Relaxed structures: Al8P5As3

In Al8P5As3, a fraction x of the As atoms was replaced by Bi. Every composition used one cell of 16 atoms with 3 of these sites, and the atoms and the lattice relaxed.

Al8P5As3 (Pm), relaxed in PBEsol:
{"group": "Pm", "cell": {"a": 7.849, "b": 3.924, "c": 11.747, "beta": 109.52}, "sites": [["Al", "1a", 0.0129, 0, 0.0141], ["Al", "1a", 0.2491, 0, 0.5025], ["Al", "1a", 0.4948, 0, 0.0021], ["Al", "1a", 0.7548, 0, 0.5051], ["Al", "1b", 0.1213, 0.5, 0.7595], ["Al", "1b", 0.3778, 0.5, 0.2626], ["Al", "1b", 0.6344, 0.5, 0.7522], ["Al", "1b", 0.8829, 0.5, 0.2581], ["As", "1a", 0.6967, 0, 0.8824], ["As", "1b", 0.3133, 0.5, 0.6325], ["As", "1b", 0.5636, 0.5, 0.1322], ["P", "1a", 0.1849, 0, 0.8819], ["P", "1a", 0.4426, 0, 0.3843], ["P", "1a", 0.9396, 0, 0.3799], ["P", "1b", 0.0709, 0.5, 0.1363], ["P", "1b", 0.8169, 0.5, 0.6274]]}

Al8P5BiAs2 (Pm), relaxed in PBEsol:
{"group": "Pm", "cell": {"a": 7.967, "b": 3.977, "c": 11.888, "beta": 109.57}, "sites": [["Al", "1a", 0.0068, 0, 0.0243], ["Al", "1a", 0.2419, 0, 0.4802], ["Al", "1a", 0.5059, 0, 0.9984], ["Al", "1a", 0.7506, 0, 0.5063], ["Al", "1b", 0.1043, 0.5, 0.7619], ["Al", "1b", 0.3803, 0.5, 0.2546], ["Al", "1b", 0.661, 0.5, 0.7697], ["Al", "1b", 0.8761, 0.5, 0.2591], ["As", "1a", 0.1817, 0, 0.8892], ["As", "1b", 0.5652, 0.5, 0.1252], ["Bi", "1b", 0.3198, 0.5, 0.634], ["P", "1a", 0.446, 0, 0.3731], ["P", "1a", 0.709, 0, 0.889], ["P", "1a", 0.9292, 0, 0.3776], ["P", "1b", 0.0691, 0.5, 0.1434], ["P", "1b", 0.8096, 0.5, 0.6272]]}

Al8P5BiAs2 (Pm), relaxed in r2SCAN:
{"group": "Pm", "cell": {"a": 7.977, "b": 3.982, "c": 11.918, "beta": 109.54}, "sites": [["Al", "1a", 0.0064, 0, 0.0229], ["Al", "1a", 0.242, 0, 0.4808], ["Al", "1a", 0.5062, 0, 0.9996], ["Al", "1a", 0.7509, 0, 0.5063], ["Al", "1b", 0.1055, 0.5, 0.7621], ["Al", "1b", 0.3798, 0.5, 0.2547], ["Al", "1b", 0.6597, 0.5, 0.7694], ["Al", "1b", 0.8765, 0.5, 0.2587], ["As", "1a", 0.1826, 0, 0.8891], ["As", "1b", 0.5654, 0.5, 0.126], ["Bi", "1b", 0.3193, 0.5, 0.6336], ["P", "1a", 0.4456, 0, 0.3735], ["P", "1a", 0.7079, 0, 0.889], ["P", "1a", 0.9297, 0, 0.3773], ["P", "1b", 0.0688, 0.5, 0.1423], ["P", "1b", 0.8104, 0.5, 0.628]]}

Al8P5Bi2As (Pm), relaxed in PBEsol:
{"group": "Pm", "cell": {"a": 8.085, "b": 4.03, "c": 12.033, "beta": 109.61}, "sites": [["Al", "1a", 0.018, 0, 0.0251], ["Al", "1a", 0.2442, 0, 0.4923], ["Al", "1a", 0.4792, 0, 0.9736], ["Al", "1a", 0.7539, 0, 0.5032], ["Al", "1b", 0.0984, 0.5, 0.7661], ["Al", "1b", 0.372, 0.5, 0.2689], ["Al", "1b", 0.6637, 0.5, 0.7587], ["Al", "1b", 0.8964, 0.5, 0.2643], ["As", "1a", 0.7137, 0, 0.8831], ["Bi", "1b", 0.3189, 0.5, 0.6431], ["Bi", "1b", 0.5603, 0.5, 0.1242], ["P", "1a", 0.1663, 0, 0.8823], ["P", "1a", 0.4438, 0, 0.3845], ["P", "1a", 0.9389, 0, 0.38], ["P", "1b", 0.075, 0.5, 0.1431], ["P", "1b", 0.814, 0.5, 0.6206]]}

Al8P5Bi2As (Pm), relaxed in r2SCAN:
{"group": "Pm", "cell": {"a": 8.098, "b": 4.035, "c": 12.074, "beta": 109.57}, "sites": [["Al", "1a", 0.0169, 0, 0.0234], ["Al", "1a", 0.2443, 0, 0.4919], ["Al", "1a", 0.4809, 0, 0.9762], ["Al", "1a", 0.754, 0, 0.5038], ["Al", "1b", 0.1003, 0.5, 0.7657], ["Al", "1b", 0.3711, 0.5, 0.2683], ["Al", "1b", 0.6617, 0.5, 0.7588], ["Al", "1b", 0.8968, 0.5, 0.2643], ["As", "1a", 0.7119, 0, 0.8828], ["Bi", "1b", 0.3182, 0.5, 0.6414], ["Bi", "1b", 0.5612, 0.5, 0.1255], ["P", "1a", 0.1683, 0, 0.8823], ["P", "1a", 0.4434, 0, 0.3841], ["P", "1a", 0.9392, 0, 0.3802], ["P", "1b", 0.0742, 0.5, 0.1422], ["P", "1b", 0.8143, 0.5, 0.6221]]}

Al8P5Bi3 (Pm), relaxed in PBEsol:
{"group": "Pm", "cell": {"a": 8.213, "b": 4.08, "c": 12.174, "beta": 109.7}, "sites": [["Al", "1a", 0.0378, 0, 0.036], ["Al", "1a", 0.2381, 0, 0.4898], ["Al", "1a", 0.4604, 0, 0.9825], ["Al", "1a", 0.7591, 0, 0.4983], ["Al", "1b", 0.0968, 0.5, 0.767], ["Al", "1b", 0.3802, 0.5, 0.2793], ["Al", "1b", 0.6539, 0.5, 0.7355], ["Al", "1b", 0.8979, 0.5, 0.2609], ["Bi", "1a", 0.7098, 0, 0.8847], ["Bi", "1b", 0.3088, 0.5, 0.6384], ["Bi", "1b", 0.5583, 0.5, 0.1308], ["P", "1a", 0.1588, 0, 0.8818], ["P", "1a", 0.4479, 0, 0.3917], ["P", "1a", 0.9377, 0, 0.3734], ["P", "1b", 0.0888, 0.5, 0.1505], ["P", "1b", 0.8222, 0.5, 0.6127]]}

Al8P5Bi3 (Pm), relaxed in r2SCAN:
{"group": "Pm", "cell": {"a": 8.226, "b": 4.093, "c": 12.219, "beta": 109.65}, "sites": [["Al", "1a", 0.036, 0, 0.0339], ["Al", "1a", 0.2388, 0, 0.4897], ["Al", "1a", 0.4631, 0, 0.9851], ["Al", "1a", 0.7588, 0, 0.4993], ["Al", "1b", 0.0993, 0.5, 0.7663], ["Al", "1b", 0.3787, 0.5, 0.2778], ["Al", "1b", 0.6523, 0.5, 0.7369], ["Al", "1b", 0.898, 0.5, 0.2614], ["Bi", "1a", 0.7082, 0, 0.8841], ["Bi", "1b", 0.3084, 0.5, 0.6361], ["Bi", "1b", 0.5592, 0.5, 0.1317], ["P", "1a", 0.1622, 0, 0.8821], ["P", "1a", 0.447, 0, 0.3904], ["P", "1a", 0.9382, 0, 0.3743], ["P", "1b", 0.0871, 0.5, 0.1494], ["P", "1b", 0.8214, 0.5, 0.6146]]}
